Computed properties of Ti2Ni2PtSi (P21/m)

Ti2Ni2PtSi was modelled from Ti2Ni2GeSi (P21/m; itself made from TiNiSi by substitution) by replacing Ge by Pt.

How was it computed?
The geometry is from PBE (VASP, 500 eV cutoff) under symmetry constraints. Values from the machine-learned potential PET-OMat-S follow a separate relaxation.

Computing times, on virtual CPUs of a shared server
Method | k-points | One run
PBE (VASP) | 6×9×5 | 2.8 min on 6 CPUs
r2SCAN (VASP) | 6×9×5 | 2.6 min on 16 CPUs
PET-OMat-S | n/a | under 1 s on 1 CPU
One run is the wall time to compute the 12-atom cell from scratch, at fixed geometry with those k-points, plus any analysis of its bands, orbitals and charges, which differs between methods.

The density of states is a broadened average over interpolated bands, and can be 20% or more from the value at the Fermi level itself. The properties listed below are for a state with no moment on Ni.

Where are the atoms?
The crystal is monoclinic, P21/m (No. 11), with a = 6.307 Å, b = 3.537 Å, c = 7.601 Å, β = 95.8°. Its sites are Si 2e (0.251, 1/4, 0.890); Ti 2e (0.050, 1/4, 0.179), 2e (0.556, 1/4, 0.295); Ni 2e (0.132, 1/4, 0.591), 2e (0.370, 3/4, 0.058); Pt 2e (0.272, 3/4, 0.380).

What is known of its stability?
At 0 K, PET-OMat-S finds it unstable, with imaginary vibration in a supercell of 48 atoms (down to 35i cm⁻¹).

What does the calculation predict?
Method | Formation energy (eV/atom) | Volume per atom (Å³) | Bulk modulus (GPa) | Density of states within 0.4 eV of E_F (states/eV per atom)
PBE | −0.678 | 14.06 | n/a | 0.80
PET-OMat-S | −0.686 | 14.03 | 170 | n/a

It has no band gap in PBE, and the states at the Fermi level are mainly Ti d and Ni d.